Relaxed structures: LiNbCoAl

A uniaxial stress strained LiNbCoAl along [110]. Positive strain is tensile. The atoms and the rest of the lattice relaxed, so that the only stress is the imposed one.

LiNbCoAl (F-43m), relaxed in SG4 (VASP):
{"group": "F-43m", "cell": {"a": 5.896}, "sites": [["Al", "4d", 0.25, 0.25, 0.75], ["Co", "4b", 0, 0, 0.5], ["Li", "4a", 0, 0, 0], ["Nb", "4c", 0.25, 0.25, 0.25]]}

LiNbCoAl (F-43m), -0.8% uniaxial strain along [110], relaxed in HSE06 (VASP):
{"group": "Imm2", "cell": {"a": 4.125, "b": 4.163, "c": 5.896}, "sites": [["Al", "2b", 0, 0.5, 0.2497], ["Co", "2a", 0, 0, 0.4999], ["Li", "2a", 0, 0, 0.9998], ["Nb", "2b", 0, 0.5, 0.7506]]}

LiNbCoAl (F-43m), -0.8% uniaxial strain along [110], relaxed in PBEsol (GPAW):
{"group": "Imm2", "cell": {"a": 4.142, "b": 4.179, "c": 5.922}, "sites": [["Al", "2b", 0, 0.5, 0.2498], ["Co", "2a", 0, 0, 0.4999], ["Li", "2a", 0, 0, 0.9998], ["Nb", "2b", 0, 0.5, 0.7505]]}

LiNbCoAl (F-43m), -0.8% uniaxial strain along [110], relaxed in r2SCAN (VASP):
{"group": "Imm2", "cell": {"a": 4.15, "b": 4.187, "c": 5.931}, "sites": [["Al", "2b", 0, 0.5, 0.7502], ["Co", "2a", 0, 0, 0.5], ["Li", "2a", 0, 0, 0.0002], ["Nb", "2b", 0, 0.5, 0.2495]]}

LiNbCoAl (F-43m), -1.6% uniaxial strain along [110], relaxed in HSE06 (VASP):
{"group": "Imm2", "cell": {"a": 4.092, "b": 4.168, "c": 5.912}, "sites": [["Al", "2b", 0, 0.5, 0.2494], ["Co", "2a", 0, 0, 0.4998], ["Li", "2a", 0, 0, 0.9996], ["Nb", "2b", 0, 0.5, 0.7512]]}

LiNbCoAl (F-43m), -1.6% uniaxial strain along [110], relaxed in PBEsol (GPAW):
{"group": "Imm2", "cell": {"a": 4.109, "b": 4.183, "c": 5.941}, "sites": [["Al", "2b", 0, 0.5, 0.2496], ["Co", "2a", 0, 0, 0.4999], ["Li", "2a", 0, 0, 0.9996], ["Nb", "2b", 0, 0.5, 0.7509]]}

LiNbCoAl (F-43m), -1.6% uniaxial strain along [110], relaxed in r2SCAN (VASP):
{"group": "Imm2", "cell": {"a": 4.116, "b": 4.191, "c": 5.948}, "sites": [["Al", "2b", 0, 0.5, 0.7505], ["Co", "2a", 0, 0, 0.5001], ["Li", "2a", 0, 0, 0.0004], ["Nb", "2b", 0, 0.5, 0.249]]}

LiNbCoAl (F-43m), -2.4% uniaxial strain along [110], relaxed in HSE06 (VASP):
{"group": "Imm2", "cell": {"a": 4.058, "b": 4.173, "c": 5.929}, "sites": [["Al", "2b", 0, 0.5, 0.2492], ["Co", "2a", 0, 0, 0.4996], ["Li", "2a", 0, 0, 0.9994], ["Nb", "2b", 0, 0.5, 0.7518]]}

LiNbCoAl (F-43m), -2.4% uniaxial strain along [110], relaxed in PBEsol (GPAW):
{"group": "Imm2", "cell": {"a": 4.076, "b": 4.187, "c": 5.96}, "sites": [["Al", "2b", 0, 0.5, 0.2494], ["Co", "2a", 0, 0, 0.4998], ["Li", "2a", 0, 0, 0.9994], ["Nb", "2b", 0, 0.5, 0.7514]]}

LiNbCoAl (F-43m), -2.4% uniaxial strain along [110], relaxed in r2SCAN (VASP):
{"group": "Imm2", "cell": {"a": 4.083, "b": 4.196, "c": 5.966}, "sites": [["Al", "2b", 0, 0.5, 0.2492], ["Co", "2a", 0, 0, 0.4999], ["Li", "2a", 0, 0, 0.9994], ["Nb", "2b", 0, 0.5, 0.7515]]}

LiNbCoAl (F-43m), -2.4% uniaxial strain along [110], relaxed in SG4 (VASP):
{"group": "Imm2", "cell": {"a": 4.069, "b": 4.18, "c": 5.949}, "sites": [["Al", "2b", 0, 0.5, 0.7506], ["Co", "2a", 0, 0, 0.5001], ["Li", "2a", 0, 0, 0.0006], ["Nb", "2b", 0, 0.5, 0.2487]]}

LiNbCoAl (F-43m), -2.4% uniaxial strain along [110], relaxed in LDA (SIESTA):
{"group": "Imm2", "cell": {"a": 4.033, "b": 4.143, "c": 5.898}, "sites": [["Al", "2b", 0, 0.5, 0.2495], ["Co", "2a", 0, 0, 0.4999], ["Li", "2a", 0, 0, 0.9994], ["Nb", "2b", 0, 0.5, 0.7512]]}

LiNbCoAl (F-43m), -2.4% uniaxial strain along [110], other dimensions held, relaxed in HSE06 (VASP):
{"group": "Imm2", "cell": {"a": 4.058, "b": 4.158, "c": 5.881}, "sites": [["Al", "2b", 0, 0.5, 0.2493], ["Co", "2a", 0, 0, 0.4997], ["Li", "2a", 0, 0, 0.9995], ["Nb", "2b", 0, 0.5, 0.7514]]}

LiNbCoAl (F-43m), -2.4% uniaxial strain along [110], other dimensions held, relaxed in PBEsol (GPAW):
{"group": "Imm2", "cell": {"a": 4.076, "b": 4.176, "c": 5.905}, "sites": [["Al", "2b", 0, 0.5, 0.2495], ["Co", "2a", 0, 0, 0.4999], ["Li", "2a", 0, 0, 0.9994], ["Nb", "2b", 0, 0.5, 0.7512]]}

LiNbCoAl (F-43m), -2.4% uniaxial strain along [110], other dimensions held, relaxed in r2SCAN (VASP):
{"group": "Imm2", "cell": {"a": 4.083, "b": 4.183, "c": 5.916}, "sites": [["Al", "2b", 0, 0.5, 0.2495], ["Co", "2a", 0, 0, 0.5], ["Li", "2a", 0, 0, 0.9993], ["Nb", "2b", 0, 0.5, 0.7512]]}
